Relaxed structures: V4MnAl

Films of V4MnAl with (110) faces were cut to different thicknesses. Each has the bulk's composition, and bare surfaces. The in-plane lattice was held at the bulk's, and all atoms relaxed.

V4MnAl (P4/mmm), relaxed in PBEsol:
{"group": "P4/mmm", "cell": {"a": 2.955, "c": 8.799}, "sites": [["Al", "1d", 0.5, 0.5, 0.5], ["Mn", "1a", 0, 0, 0], ["V", "2g", 0, 0, 0.3164], ["V", "2h", 0.5, 0.5, 0.1598]]}

V4MnAl (P4/mmm), relaxed in r2SCAN+rVV10:
{"group": "P4/mmm", "cell": {"a": 2.964, "c": 8.837}, "sites": [["Al", "1d", 0.5, 0.5, 0.5], ["Mn", "1a", 0, 0, 0], ["V", "2g", 0, 0, 0.3183], ["V", "2h", 0.5, 0.5, 0.1592]]}

The (110) surface of V4MnAl (P4/mmm), 4.2 Å film, relaxed in r2SCAN:
12
Lattice="8.8549 0 0 0 4.2019 0 0 0 15.0897" pbc="T T F"
Al 4.427 0 5.925
V 1.383 0 6.555
V 7.472 0 6.555
Mn 0 2.101 6.746
V 3.02 2.101 6.848
V 5.835 2.101 6.848
V 3.02 0 8.242
V 5.835 0 8.242
Mn 0 0 8.344
V 1.383 2.101 8.535
V 7.472 2.101 8.535
Al 4.427 2.101 9.165

The (110) surface of V4MnAl (P4/mmm), 4.2 Å film, relaxed in PBEsol:
12
Lattice="8.7991 0 0 0 4.1794 0 0 0 15.0897" pbc="T T F"
Al 4.4 0 5.966
V 1.387 0 6.546
V 7.412 0 6.546
Mn 0 2.09 6.763
V 2.958 2.09 6.833
V 5.841 2.09 6.833
Mn 0 0 8.327
V 2.958 0 8.256
V 5.841 0 8.256
V 1.387 2.09 8.544
V 7.412 2.09 8.544
Al 4.4 2.09 9.124

The (110) surface of V4MnAl (P4/mmm), 4.2 Å film, relaxed in r2SCAN+rVV10:
12
Lattice="8.8367 0 0 0 4.1921 0 0 0 15.0897" pbc="T T F"
Al 4.418 0 5.917
V 1.382 0 6.549
V 7.455 0 6.549
Mn 0 2.096 6.744
V 3.014 2.096 6.846
V 5.823 2.096 6.846
V 3.014 0 8.243
V 5.823 0 8.243
Mn 0 0 8.345
V 1.382 2.096 8.541
V 7.455 2.096 8.541
Al 4.418 2.096 9.173

The (110) surface of V4MnAl (P4/mmm), 6.3 Å film, spin-polarized, relaxed in r2SCAN (doubtful):
18
Lattice="8.8549 0 0 0 4.2019 0 0 0 17.1794" pbc="T T F"
Al 4.427 0 6.337
V 1.469 0 6.397
V 7.386 0 6.397
V 2.874 2.101 6.44
V 5.981 2.101 6.44
Mn 0 2.101 6.583
Mn 0 0 8.59
V 2.939 0 8.59
V 5.916 0 8.59
V 1.558 2.101 8.59
Al 4.427 2.101 8.59
V 7.297 2.101 8.59
Mn 0 2.101 10.596
V 2.874 2.101 10.739
V 5.981 2.101 10.739
V 1.469 0 10.783
Al 4.427 0 10.843
V 7.386 0 10.783

The (110) surface of V4MnAl (P4/mmm), 6.3 Å film, spin-polarized, relaxed in PBEsol (doubtful):
18
Lattice="8.7991 0 0 0 4.1794 0 0 0 17.1794" pbc="T T F"
Al 4.4 0 6.304
V 2.737 2.09 6.523
V 6.062 2.09 6.523
V 1.382 0 6.569
V 7.417 0 6.569
Mn 0 2.09 6.748
Mn 0 0 8.59
V 2.849 0 8.59
V 5.95 0 8.59
V 1.439 2.09 8.59
Al 4.4 2.09 8.59
V 7.36 2.09 8.59
Mn 0 2.09 10.432
V 1.382 0 10.61
V 7.417 0 10.61
V 2.737 2.09 10.657
V 6.062 2.09 10.657
Al 4.4 0 10.875

The (110) surface of V4MnAl (P4/mmm), 6.3 Å film, spin-polarized, relaxed in r2SCAN+rVV10 (doubtful):
18
Lattice="8.8367 0 0 0 4.1921 0 0 0 17.1794" pbc="T T F"
Al 4.418 0 6.333
V 1.463 0 6.402
V 7.373 0 6.402
V 2.865 2.096 6.445
V 5.972 2.096 6.445
Mn 0 2.096 6.588
Mn 0 0 8.59
V 2.931 0 8.59
V 5.905 0 8.59
V 1.55 2.096 8.59
Al 4.418 2.096 8.59
V 7.287 2.096 8.59
Mn 0 2.096 10.592
V 2.865 2.096 10.734
V 5.972 2.096 10.734
V 1.463 0 10.777
Al 4.418 0 10.846
V 7.373 0 10.777

The (110) surface of V4MnAl (P4/mmm), 8.4 Å film, relaxed in r2SCAN:
24
Lattice="8.8549 0 0 0 4.2019 0 0 0 19.269" pbc="T T F"
Al 4.427 0 6.09
V 1.359 0 6.551
V 7.496 0 6.551
V 2.814 2.101 6.653
V 6.041 2.101 6.653
Mn 0 2.101 6.813
V 2.858 0 8.367
V 5.996 0 8.367
Mn 0 0 8.575
V 1.423 2.101 8.639
V 7.432 2.101 8.639
Al 4.427 2.101 8.757
Al 4.427 0 10.512
V 1.423 0 10.63
V 7.432 0 10.63
Mn 0 2.101 10.694
V 2.858 2.101 10.902
V 5.996 2.101 10.902
Mn 0 0 12.456
V 2.814 0 12.616
V 6.041 0 12.616
V 1.359 2.101 12.718
V 7.496 2.101 12.718
Al 4.427 2.101 13.179

The (110) surface of V4MnAl (P4/mmm), 8.4 Å film, relaxed in PBEsol:
24
Lattice="8.7991 0 0 0 4.1794 0 0 0 19.269" pbc="T T F"
Al 4.4 0 6.119
V 1.353 0 6.57
V 7.447 0 6.57
V 2.777 2.09 6.669
V 6.022 2.09 6.669
Mn 0 2.09 6.826
V 2.835 0 8.386
V 5.964 0 8.386
Mn 0 0 8.582
V 1.423 2.09 8.647
V 7.376 2.09 8.647
Al 4.4 2.09 8.743
Al 4.4 0 10.526
V 1.423 0 10.622
V 7.376 0 10.622
Mn 0 2.09 10.688
V 2.835 2.09 10.883
V 5.964 2.09 10.883
Mn 0 0 12.443
V 2.777 0 12.6
V 6.022 0 12.6
V 1.353 2.09 12.699
V 7.447 2.09 12.699
Al 4.4 2.09 13.151

The (110) surface of V4MnAl (P4/mmm), 8.4 Å film, relaxed in r2SCAN+rVV10:
24
Lattice="8.8367 0 0 0 4.1921 0 0 0 19.269" pbc="T T F"
Al 4.418 0 6.086
V 1.357 0 6.551
V 7.48 0 6.551
V 2.811 2.096 6.656
V 6.026 2.096 6.656
Mn 0 2.096 6.819
V 2.854 0 8.37
V 5.983 0 8.37
Mn 0 0 8.579
V 1.42 2.096 8.642
V 7.416 2.096 8.642
Al 4.418 2.096 8.758
Al 4.418 0 10.511
V 1.42 0 10.627
V 7.416 0 10.627
Mn 0 2.096 10.69
V 2.854 2.096 10.899
V 5.983 2.096 10.899
Mn 0 0 12.45
V 2.811 0 12.613
V 6.026 0 12.613
V 1.357 2.096 12.718
V 7.48 2.096 12.718
Al 4.418 2.096 13.183
